Relaxed structures: Sc4GeTe7

In Sc4GeTe7, every Sc atom was replaced by Ga, In, Sb or Bi. Each began in the structure of Sc4GeTe7, and the atoms and the lattice relaxed within its symmetry.

Sc4GeTe7 (P-3m1), relaxed in LDA (CP2K):
{"group": "P-3m1", "cell": {"a": 4.055, "c": 23.337}, "sites": [["Ge", "1b", 0, 0, 0.5], ["Sc", "2d", "1/3", "2/3", 0.0793], ["Sc", "2d", "1/3", "2/3", 0.3448], ["Te", "1a", 0, 0, 0], ["Te", "2c", 0, 0, 0.2796], ["Te", "2d", "1/3", "2/3", 0.5747], ["Te", "2d", "1/3", "2/3", 0.8551]]}

Ga4GeTe7 (P-3m1), unstable to distortion according to a learned potential, relaxed in r2SCAN+rVV10 (VASP):
{"group": "P-3m1", "cell": {"a": 4.029, "c": 23.27}, "sites": [["Ga", "2d", "1/3", "2/3", 0.0811], ["Ga", "2d", "1/3", "2/3", 0.3418], ["Ge", "1b", 0, 0, 0.5], ["Te", "1a", 0, 0, 0], ["Te", "2c", 0, 0, 0.2832], ["Te", "2d", "1/3", "2/3", 0.5732], ["Te", "2d", "1/3", "2/3", 0.8585]]}

Ga4GeTe7 (P-3m1), unstable to distortion according to a learned potential, relaxed in LDA (CP2K):
{"group": "P-3m1", "cell": {"a": 4.035, "c": 21.841}, "sites": [["Ga", "2d", "1/3", "2/3", 0.0823], ["Ga", "2d", "1/3", "2/3", 0.3357], ["Ge", "1b", 0, 0, 0.5], ["Te", "1a", 0, 0, 0], ["Te", "2c", 0, 0, 0.2726], ["Te", "2d", "1/3", "2/3", 0.5769], ["Te", "2d", "1/3", "2/3", 0.8532]]}

In4GeTe7 (P-3m1), relaxed in rev-vdW-DF2 (VASP):
{"group": "P-3m1", "cell": {"a": 4.306, "c": 22.682}, "sites": [["Ge", "1b", 0, 0, 0.5], ["In", "2d", "1/3", "2/3", 0.0857], ["In", "2d", "1/3", "2/3", 0.3395], ["Te", "1a", 0, 0, 0], ["Te", "2c", 0, 0, 0.273], ["Te", "2d", "1/3", "2/3", 0.5728], ["Te", "2d", "1/3", "2/3", 0.8468]]}

In4GeTe7 (P-3m1), relaxed in LDA (CP2K):
{"group": "P-3m1", "cell": {"a": 4.236, "c": 22.295}, "sites": [["Ge", "1b", 0, 0, 0.5], ["In", "2d", "1/3", "2/3", 0.0852], ["In", "2d", "1/3", "2/3", 0.3398], ["Te", "1a", 0, 0, 0], ["Te", "2c", 0, 0, 0.273], ["Te", "2d", "1/3", "2/3", 0.5727], ["Te", "2d", "1/3", "2/3", 0.8469]]}

Sb4GeTe7 (P-3m1), relaxed in LDA (CP2K):
{"group": "P-3m1", "cell": {"a": 4.255, "c": 23.235}, "sites": [["Ge", "1b", 0, 0, 0.5], ["Sb", "2d", "1/3", "2/3", 0.0843], ["Sb", "2d", "1/3", "2/3", 0.344], ["Te", "1a", 0, 0, 0], ["Te", "2c", 0, 0, 0.2707], ["Te", "2d", "1/3", "2/3", 0.5707], ["Te", "2d", "1/3", "2/3", 0.8422]]}

Bi4GeTe7 (P-3m1), relaxed in LDA (CP2K):
{"group": "P-3m1", "cell": {"a": 4.334, "c": 23.452}, "sites": [["Bi", "2d", "1/3", "2/3", 0.0861], ["Bi", "2d", "1/3", "2/3", 0.3441], ["Ge", "1b", 0, 0, 0.5], ["Te", "1a", 0, 0, 0], ["Te", "2c", 0, 0, 0.27], ["Te", "2d", "1/3", "2/3", 0.5687], ["Te", "2d", "1/3", "2/3", 0.8398]]}

Ga4GeTe7 (P-3m1), held on the lattice of Sc4GeTe7, relaxed in r2SCAN+rVV10 (VASP):
{"group": "P-3m1", "cell": {"a": 4.145, "c": 23.874}, "sites": [["Ga", "2d", "1/3", "2/3", 0.0799], ["Ga", "2d", "1/3", "2/3", 0.3461], ["Ge", "1b", 0, 0, 0.5], ["Te", "1a", 0, 0, 0], ["Te", "2c", 0, 0, 0.2907], ["Te", "2d", "1/3", "2/3", 0.5703], ["Te", "2d", "1/3", "2/3", 0.8631]]}

Ga4GeTe7 (P-3m1), held on the lattice of Sc4GeTe7, relaxed in rev-vdW-DF2 (VASP):
{"group": "P-3m1", "cell": {"a": 4.129, "c": 23.719}, "sites": [["Ga", "2d", "1/3", "2/3", 0.0807], ["Ga", "2d", "1/3", "2/3", 0.3426], ["Ge", "1b", 0, 0, 0.5], ["Te", "1a", 0, 0, 0], ["Te", "2c", 0, 0, 0.2848], ["Te", "2d", "1/3", "2/3", 0.5725], ["Te", "2d", "1/3", "2/3", 0.8597]]}

Ga4GeTe7 (P-3m1), held on the lattice of Sc4GeTe7, relaxed in LDA (CP2K):
{"group": "P-3m1", "cell": {"a": 4.056, "c": 23.336}, "sites": [["Ga", "2d", "1/3", "2/3", 0.0801], ["Ga", "2d", "1/3", "2/3", 0.343], ["Ge", "1b", 0, 0, 0.5], ["Te", "1a", 0, 0, 0], ["Te", "2c", 0, 0, 0.285], ["Te", "2d", "1/3", "2/3", 0.5722], ["Te", "2d", "1/3", "2/3", 0.86]]}
